Orthorhombic BaSrAg4Al2 from first principles

BaSrAg4Al2 was derived from BaZn2Al (Cmcm) by replacing Zn by Ag, then making a 1 + 1 superlattice of Ba and Sr (001) planes (on the ordered crystal's own axes).

How was it computed?
Structure relaxed by r2SCAN in the program VASP. Relaxed separately: PBEsol (VASP) and the machine-learned potential PET-OMat-S.

Computing times, on virtual CPUs of a shared Intel Xeon server
Method | k-points | One run
r2SCAN (VASP) | 9×9×5 | not given
r2SCAN (GPAW) | 9×9×5 | 6.8 min on 8 CPUs
PBEsol (VASP) | 9×9×5 | not given
mBEEF (VASP) | 9×9×5 | not given
PET-OMat-S | n/a | under 1 s on 1 CPU
One run is the wall time to compute the 8-atom cell from scratch, at fixed geometry with those k-points, plus any analysis of its bands, orbitals and charges, which differs between methods.

The density of states is a broadened average over interpolated bands, and can be 20% or more from the value at the Fermi level itself.

Where are the atoms?
data_BaSrAg4Al2
_symmetry_space_group_name_H-M 'Amm2'
_symmetry_Int_Tables_number 38
_cell_length_a 7.546
_cell_length_b 4.419
_cell_length_c 12.059
_cell_angle_alpha 90
_cell_angle_beta 90
_cell_angle_gamma 90
loop_
_atom_site_label
_atom_site_fract_x
_atom_site_fract_y
_atom_site_fract_z
Al1 0.5 0 0.7749
Al2 0 0 0.227
Ag1 0.3142 0 0.3224
Ag2 0.1891 0 0.675
Sr1 0.5 0 0.0552
Ba1 0 0 0.9482

What does the calculation predict?
Property | r2SCAN | PBEsol | PET-OMat-S
Formation energy (eV/atom) | −0.205 | −0.207 | −0.226
Volume per atom (Å³) | 25.13 | 24.03 | 25.55
Bulk modulus (GPa) | n/a | n/a | 35
Density of states within 0.4 eV of E_F (states/eV per atom) | 0.54 | 0.57 | n/a

It has no band gap in r2SCAN.

What is known of its stability?
At 0 K, PET-OMat-S finds a vibration that is very soft or unstable.